Relaxed structures: Cu2CdGeS3Te

In Cu2CdGeS3Te, one S atom in 12 (site 1 of 2) was replaced by P, Cl or As. All runs used one cell of 32 atoms, in which the atoms and the lattice relaxed.

P substituting for S (site 1 of 2) in Cu2CdGeS3Te (Cm), 1 in 12, relaxed in r2SCAN:
32
Lattice="-8.0604 0 0.0111 3.8987 7.9355 -5.4568 3.8987 -7.9355 -5.4568" pbc="T T T"
Cd 1.885 0 -8.43
Ge 5.712 0 -8.356
S -0.056 -3.978 -6.902
S 3.953 0 -6.916
S -0.056 3.978 -6.902
Te 3.701 -3.999 -6.759
Te -0.337 0 -6.753
Te 3.701 3.999 -6.759
Cu -0.133 -5.769 -5.458
Cu 3.899 -1.768 -5.469
Cu 3.899 1.768 -5.469
Cu -0.133 5.769 -5.458
Cu -4.161 -6.21 -5.433
Cu -0.105 -2.209 -5.442
Cu -0.105 2.209 -5.442
Cu -4.161 6.21 -5.433
S -2.162 -2.194 -4.354
S -2.162 2.194 -4.354
S 1.848 -6.135 -4.292
S -2.156 -5.743 -4.309
S 1.882 -1.778 -4.33
S 1.882 1.778 -4.33
S -2.156 5.743 -4.309
S 1.848 6.135 -4.292
Cd 2.045 -3.931 -2.959
Cd -1.939 0 -2.956
Cd 2.045 3.931 -2.959
Ge -2.221 -3.945 -2.908
Ge 1.742 0 -2.857
Ge -2.221 3.945 -2.908
Te -4.219 0 -1.363
P -0.001 0 -1.401

P substituting for S (site 1 of 2) in Cu2CdGeS3Te (Cm), 1 in 12, relaxed in PBEsol:
32
Lattice="-7.9781 0 0.0167 3.8628 7.8571 -5.4349 3.8628 -7.8571 -5.4349" pbc="T T T"
Cd 1.859 0 -8.394
Ge 5.654 0 -8.323
S -0.072 -3.94 -6.856
S 3.893 0 -6.875
S -0.072 3.94 -6.856
Te 3.678 -3.959 -6.71
Te -0.321 0 -6.702
Te 3.678 3.959 -6.71
Cu -4.11 -6.145 -5.382
Cu -0.12 -5.703 -5.431
Cu -0.091 -2.196 -5.417
Cu -4.105 -1.74 -5.426
Cu -4.105 1.74 -5.426
Cu -0.091 2.196 -5.417
Cu -0.12 5.703 -5.431
Cu -4.11 6.145 -5.382
S -2.125 -2.152 -4.357
S -2.125 2.152 -4.357
S 1.839 -6.054 -4.297
S -2.123 -5.706 -4.314
S 1.875 -1.776 -4.33
S 1.875 1.776 -4.33
S -2.123 5.706 -4.314
S 1.839 6.054 -4.297
Cd -1.933 0 -2.953
Ge -2.197 -3.906 -2.893
Cd 2.015 -3.893 -2.947
Ge -2.197 3.906 -2.893
Cd 2.015 3.893 -2.947
Ge 1.713 0 -2.842
P -0.029 0 -1.382
Te -4.17 0 -1.339

Cl substituting for S (site 1 of 2) in Cu2CdGeS3Te (Cm), 1 in 12, relaxed in r2SCAN:
32
Lattice="-7.9255 0 0.1377 3.9187 7.9001 -5.6967 3.9187 -7.9001 -5.6967" pbc="T T T"
Cd 2.002 0 -8.675
Ge 5.698 0 -8.723
S 0.094 -4.014 -7.196
S 4.055 0 -7.17
S 0.094 4.014 -7.196
Te 3.891 -4.077 -7.061
Te 3.891 4.077 -7.061
Te -0.208 0 -7.003
Cu -0.188 -5.795 -5.736
Cu 0.041 -2.25 -5.727
Cu -3.789 -1.845 -5.671
Cu -3.789 1.845 -5.671
Cu 0.041 2.25 -5.727
Cu -0.188 5.795 -5.736
Cu -4.188 -5.902 -5.139
Cu -4.188 5.902 -5.139
S 2.093 -1.834 -4.762
S 2.093 1.834 -4.762
S 1.683 -6.07 -4.376
S -1.892 -2.133 -4.392
S -1.892 2.133 -4.392
S 1.683 6.07 -4.376
S -2.069 -5.707 -4.343
S -2.069 5.707 -4.343
Ge 1.496 0 -3.411
Cd 2.085 -3.802 -3.195
Cd 2.085 3.802 -3.195
Ge -2.052 -3.905 -2.938
Cd -1.917 0 -2.882
Ge -2.052 3.905 -2.938
Te -4.363 0 -1.488
Cl -0.224 0 -0.865

Cl substituting for S (site 1 of 2) in Cu2CdGeS3Te (Cm), 1 in 12, relaxed in PBEsol:
32
Lattice="-7.8502 0 0.1367 3.8816 7.8319 -5.6513 3.8816 -7.8319 -5.6513" pbc="T T T"
Cd 1.98 0 -8.596
Ge 5.646 0 -8.65
S 0.066 -3.98 -7.12
S 4.002 0 -7.086
S 0.066 3.98 -7.12
Te 3.861 -4.032 -6.979
Te 3.861 4.032 -6.979
Te -0.194 0 -6.911
Cu -0.19 -5.739 -5.689
Cu 0.055 -2.243 -5.673
Cu 0.055 2.243 -5.673
Cu -0.19 5.739 -5.689
Cu -3.743 -1.816 -5.613
Cu -3.743 1.816 -5.613
Cu -4.141 -5.878 -5.112
Cu -4.141 5.878 -5.112
S 2.081 -1.829 -4.724
S 2.081 1.829 -4.724
S 1.669 -6.004 -4.368
S -1.856 -2.104 -4.384
S -1.856 2.104 -4.384
S 1.669 6.004 -4.368
S -2.045 -5.683 -4.329
S -2.045 5.683 -4.329
Ge 1.44 0 -3.369
Cd 2.049 -3.777 -3.168
Cd 2.049 3.777 -3.168
Ge -2.038 -3.874 -2.912
Cd -1.912 0 -2.888
Ge -2.038 3.874 -2.912
Te -4.319 0 -1.475
Cl -0.203 0 -0.885

As substituting for S (site 1 of 2) in Cu2CdGeS3Te (Cm), 1 in 12, relaxed in r2SCAN:
32
Lattice="-8.084 0 0.0123 3.9109 7.9389 -5.4803 3.9109 -7.9389 -5.4803" pbc="T T T"
Cd 1.893 0 -8.449
Ge 5.725 0 -8.384
S -0.042 -3.986 -6.937
S 3.968 0 -6.943
S -0.042 3.986 -6.937
Te 3.726 -4.009 -6.803
Te -0.34 0 -6.785
Te 3.726 4.009 -6.803
Cu -0.143 -5.777 -5.487
Cu -0.091 -2.212 -5.476
Cu 3.919 -1.777 -5.509
Cu 3.919 1.777 -5.509
Cu -0.091 2.212 -5.476
Cu -0.143 5.777 -5.487
Cu -4.185 -6.123 -5.354
Cu -4.185 6.123 -5.354
S -2.161 -2.21 -4.4
S 1.902 -1.784 -4.37
S 1.902 1.784 -4.37
S -2.161 2.21 -4.4
S 1.829 -6.133 -4.293
S -2.152 -5.743 -4.307
S -2.152 5.743 -4.307
S 1.829 6.133 -4.293
Cd 2.07 -3.919 -2.972
Cd -2.009 0 -3.039
Cd 2.07 3.919 -2.972
Ge -2.216 -3.934 -2.919
Ge 1.76 0 -2.903
Ge -2.216 3.934 -2.919
Te -4.241 0 -1.384
As -0.057 0 -1.378

As substituting for S (site 1 of 2) in Cu2CdGeS3Te (Cm), 1 in 12, relaxed in PBEsol:
32
Lattice="-7.9971 0 0.0195 3.8738 7.8663 -5.4585 3.8738 -7.8663 -5.4585" pbc="T T T"
Cd 1.869 0 -8.415
Ge 5.666 0 -8.352
S -0.054 -3.952 -6.889
S 3.908 0 -6.901
S -0.054 3.952 -6.889
Te 3.708 -3.967 -6.754
Te 3.708 3.967 -6.754
Te -0.321 0 -6.734
Cu -0.133 -5.718 -5.461
Cu -0.074 -2.2 -5.453
Cu -4.104 -1.749 -5.462
Cu -4.104 1.749 -5.462
Cu -0.074 2.2 -5.453
Cu -0.133 5.718 -5.461
Cu -4.135 -6.058 -5.304
Cu -4.135 6.058 -5.304
S -2.119 -2.171 -4.404
S 1.896 -1.783 -4.37
S 1.896 1.783 -4.37
S -2.119 2.171 -4.404
S 1.815 -6.056 -4.297
S -2.119 -5.709 -4.308
S -2.119 5.709 -4.308
S 1.815 6.056 -4.297
Cd 2.043 -3.883 -2.961
Cd -2.005 0 -3.037
Cd 2.043 3.883 -2.961
Ge -2.188 -3.898 -2.903
Ge 1.724 0 -2.889
Ge -2.188 3.898 -2.903
Te -4.192 0 -1.359
As -0.088 0 -1.352
